Trigonal Au3CuIn from first principles

The starting structure is that of Au3In2 (P-3m1), with 1/2 of the In replaced by Cu in one ordered arrangement.

Structure relaxed by r2SCAN in the program VASP. Also run on that structure: the hybrid HSE06 (VASP). Relaxed separately: PBEsol (Quantum ESPRESSO) and the machine-learned potential PET-OMat-S.

Computing times, on virtual CPUs of a shared Intel Xeon server
Method | k-points | One run
r2SCAN (VASP) | 10×10×7 | not given
r2SCAN (GPAW) | 10×10×7 | 1.7 min on 6 CPUs
PBEsol (Quantum ESPRESSO) | 10×10×7 | not given
r2SCAN-L (VASP) | 10×10×7 | not given
r2SCAN+rVV10 (VASP) | 10×10×7 | not given
HSE06 (VASP) | 10×10×6 | not given
HSE12s (VASP) | 10×10×6 | not given
PET-OMat-S | n/a | under 1 s on 1 CPU
One run is the wall time to compute the 5-atom cell from scratch, at fixed geometry with those k-points, plus any analysis of its bands, orbitals and charges, which differs between methods. HSE06 (VASP) takes its exact exchange from every second k-point along each axis.

A machine-learned potential finds that this structure, once disturbed, distorts and gains at least 18 meV per atom. HSE06 tends to make a metal's bands too wide and its moments too large, so a GGA is often nearer to measurement. The density of states is a broadened average over interpolated bands, and can be 20% or more from the value at the Fermi level itself. The k-mesh alone can make changes of about 3% in the density of states, so its trend here is hardly resolved.

The crystal is trigonal (P3m1). Its primitive cell in POSCAR format:
Au3CuIn
1.0
4.5029 0 0
-2.2514 3.8996 0
0 0 5.5092
Cu In Au
1 1 3
Direct
0 0 0.3225
0.6667 0.3333 0.653
0 0 0.8173
0.6667 0.3333 0.1791
0.3333 0.6667 0.0281

Property | Method and value
Formation energy (eV/atom) | r2SCAN gives −0.031, PBEsol gives 0.011, PET-OMat-S gives −0.027
Volume per atom (Å³) | r2SCAN gives 19.35, PBEsol gives 18.74, PET-OMat-S gives 19.92
Density of states within 0.4 eV of E_F (states/eV per atom) | r2SCAN gives 0.33, HSE06 gives 0.28, PBEsol gives 0.34

It has no band gap in r2SCAN. It has none in HSE06 or HSE12s either.

At 0 K, PET-OMat-S finds it unstable against strain.